Relaxed structures: ScN

Films of ScN with (110) faces were cut to different thicknesses. Each has the bulk's composition, and bare surfaces. The in-plane lattice was held at the bulk's, and all atoms relaxed.

ScN (F-43m), relaxed in r2SCAN:
{"group": "F-43m", "cell": {"a": 4.872}, "sites": [["N", "4c", 0.25, 0.25, 0.25], ["Sc", "4a", 0, 0, 0]]}

The (110) surface of ScN (F-43m), 5.1 Å film, relaxed in r2SCAN:
6
Lattice="4.872 0 0 0 3.445 0 0 0 16.4232" pbc="T T F"
N 3.559 0 6.599
Sc 2.514 1.723 6.564
Sc 0.003 0 8.212
N 1.249 1.723 8.212
N 3.559 0 9.824
Sc 2.514 1.723 9.859

The (110) surface of ScN (F-43m), 5.1 Å film, relaxed in PBEsol:
6
Lattice="4.8412 0 0 0 3.4232 0 0 0 16.4232" pbc="T T F"
N 3.539 0 6.607
Sc 2.493 1.712 6.571
Sc 0.002 0 8.212
N 1.246 1.712 8.212
N 3.539 0 9.816
Sc 2.493 1.712 9.852

The (110) surface of ScN (F-43m), 5.1 Å film, relaxed in r2SCAN+rVV10:
6
Lattice="4.8627 0 0 0 3.4384 0 0 0 16.4232" pbc="T T F"
N 3.554 0 6.598
Sc 2.506 1.719 6.562
Sc 0.003 0 8.212
N 1.249 1.719 8.212
N 3.554 0 9.825
Sc 2.506 1.719 9.862

The (110) surface of ScN (F-43m), 6.8 Å film, relaxed in r2SCAN:
8
Lattice="4.872 0 0 0 3.445 0 0 0 18.1349" pbc="T T F"
N 3.552 0 6.619
Sc 2.509 1.723 6.566
Sc 0.011 0 8.19
N 1.236 1.723 8.176
Sc 2.447 1.723 9.944
N 3.672 0 9.959
N 1.116 1.723 11.516
Sc 0.073 0 11.569

The (110) surface of ScN (F-43m), 6.8 Å film, relaxed in PBEsol:
8
Lattice="4.8412 0 0 0 3.4232 0 0 0 18.1349" pbc="T T F"
N 3.532 0 6.633
Sc 2.488 1.712 6.577
Sc 0.011 0 8.199
N 1.231 1.712 8.182
Sc 2.432 1.712 9.936
N 3.651 0 9.953
N 1.111 1.712 11.502
Sc 0.068 0 11.557

The (110) surface of ScN (F-43m), 6.8 Å film, relaxed in r2SCAN+rVV10:
8
Lattice="4.8627 0 0 0 3.4384 0 0 0 18.1349" pbc="T T F"
N 3.547 0 6.619
Sc 2.501 1.719 6.563
Sc 0.011 0 8.192
N 1.236 1.719 8.178
Sc 2.442 1.719 9.942
N 3.667 0 9.957
N 1.115 1.719 11.516
Sc 0.069 0 11.572

The (110) surface of ScN (F-43m), 8.6 Å film, relaxed in r2SCAN:
10
Lattice="4.872 0 0 0 3.445 0 0 0 19.8465" pbc="T T F"
N 3.544 0 6.605
Sc 2.502 1.723 6.56
Sc 0.007 0 8.182
N 1.236 1.723 8.185
N 3.672 0 9.923
Sc 2.455 1.723 9.923
Sc 0.007 0 11.664
N 1.236 1.723 11.662
N 3.544 0 13.241
Sc 2.502 1.723 13.287

The (110) surface of ScN (F-43m), 8.6 Å film, relaxed in PBEsol:
10
Lattice="4.8412 0 0 0 3.4232 0 0 0 19.8465" pbc="T T F"
N 3.523 0 6.625
Sc 2.48 1.712 6.577
Sc 0.007 0 8.195
N 1.231 1.712 8.196
N 3.65 0 9.923
Sc 2.441 1.712 9.923
Sc 0.007 0 11.652
N 1.231 1.712 11.65
N 3.523 0 13.222
Sc 2.48 1.712 13.27

The (110) surface of ScN (F-43m), 8.6 Å film, relaxed in r2SCAN+rVV10:
10
Lattice="4.8627 0 0 0 3.4384 0 0 0 19.8465" pbc="T T F"
N 3.538 0 6.607
Sc 2.493 1.719 6.558
Sc 0.007 0 8.185
N 1.235 1.719 8.188
N 3.667 0 9.923
Sc 2.451 1.719 9.923
Sc 0.007 0 11.661
N 1.235 1.719 11.659
N 3.538 0 13.24
Sc 2.493 1.719 13.288

The (110) surface of ScN (F-43m), 10.3 Å film, relaxed in r2SCAN:
12
Lattice="4.872 0 0 0 3.445 0 0 0 21.5581" pbc="T T F"
N 3.539 0 6.604
Sc 2.497 1.723 6.554
Sc 0.003 0 8.179
N 1.23 1.723 8.175
N 3.674 0 9.932
Sc 2.455 1.723 9.917
Sc 0.019 0 11.641
N 1.238 1.723 11.626
N 3.666 0 13.384
Sc 2.439 1.723 13.379
Sc 0.061 0 15.004
N 1.103 1.723 14.954

The (110) surface of ScN (F-43m), 10.3 Å film, relaxed in PBEsol:
12
Lattice="4.8412 0 0 0 3.4232 0 0 0 21.5581" pbc="T T F"
N 3.518 0 6.63
Sc 2.475 1.712 6.576
Sc 0.003 0 8.197
N 1.224 1.712 8.191
N 3.652 0 9.938
Sc 2.441 1.712 9.921
Sc 0.021 0 11.637
N 1.232 1.712 11.62
N 3.645 0 13.367
Sc 2.423 1.712 13.361
N 1.097 1.712 14.929
Sc 0.054 0 14.982

The (110) surface of ScN (F-43m), 10.3 Å film, relaxed in r2SCAN+rVV10:
12
Lattice="4.8627 0 0 0 3.4384 0 0 0 21.5581" pbc="T T F"
N 3.533 0 6.607
Sc 2.488 1.719 6.554
Sc 0.003 0 8.183
N 1.229 1.719 8.179
N 3.668 0 9.933
Sc 2.451 1.719 9.917
Sc 0.02 0 11.641
N 1.237 1.719 11.625
N 3.66 0 13.379
Sc 2.435 1.719 13.375
Sc 0.057 0 15.004
N 1.102 1.719 14.951
